Monoclinic InAl4GaN4P2 from first principles

InAl4GaN4P2 was built from InGa5N4P2 (Cm; itself made from GaN by substitution) by replacing 80% of the Ga by Al in an ordered pattern.

How was it computed?
Structure relaxed by PBE in a DFT program. Also run on that structure: the hybrid HSE03. Relaxed separately: the machine-learned potential PET-MAD-S 1.6+D3(BJ).

Computing times, on virtual CPUs of a shared Intel Xeon (Granite Rapids) server
Method | k-points | One run
PBE | 7×5×7 | 3.1 min on 1 CPU
r2SCAN | 7×5×7 | 76 s on 1 CPU
HSE03 | 4×3×4 | 3.6 min on 2 CPUs
PET-MAD-S 1.6+D3(BJ) | n/a | under 1 s on 1 CPU
One run is the wall time to compute the 12-atom cell from scratch, at fixed geometry with those k-points, plus any analysis of its bands, orbitals and charges, which differs between methods.

The formation energy's elemental references include orthorhombic P.

Where are the atoms?
data_InAl4GaN4P2
_symmetry_space_group_name_H-M 'Cm'
_symmetry_Int_Tables_number 8
_cell_length_a 18.288
_cell_length_b 3.423
_cell_length_c 5.564
_cell_angle_alpha 90
_cell_angle_beta 91.14
_cell_angle_gamma 90
loop_
_atom_site_label
_atom_site_fract_x
_atom_site_fract_y
_atom_site_fract_z
N1 0.5503 0 0.1191
N2 0.2065 0 0.1363
N3 0.9072 0 0.1228
N4 0.4433 0 0.6199
P1 0.106 0 0.6399
P2 0.7886 0 0.6003
Ga1 0.5416 0 0.4761
Al1 0.1029 0 0.0591
Al2 0.2176 0 0.4679
Al3 0.9087 0 0.4773
Al4 0.4494 0 0.9867
In1 0.778 0 0.0446

What does the calculation predict?
Band gap (eV): PBE gives 0.00, HSE03 gives 0.38
Formation energy (eV/atom): PBE gives −0.597, PET-MAD-S 1.6+D3(BJ) gives −0.812
Volume per atom (Å³): PBE gives 14.51, PET-MAD-S 1.6+D3(BJ) gives 13.98
Bulk modulus (GPa): PET-MAD-S 1.6+D3(BJ) gives 141

It has no band gap in PBE.

What is known of its stability?
At 0 K, PET-MAD-S 1.6+D3(BJ) finds no imaginary vibration in a supercell of 24 atoms. Its PBE energy of mixing from InGa5N4P2 and InAl5N4P2 in the Cm structure is −7 meV/atom.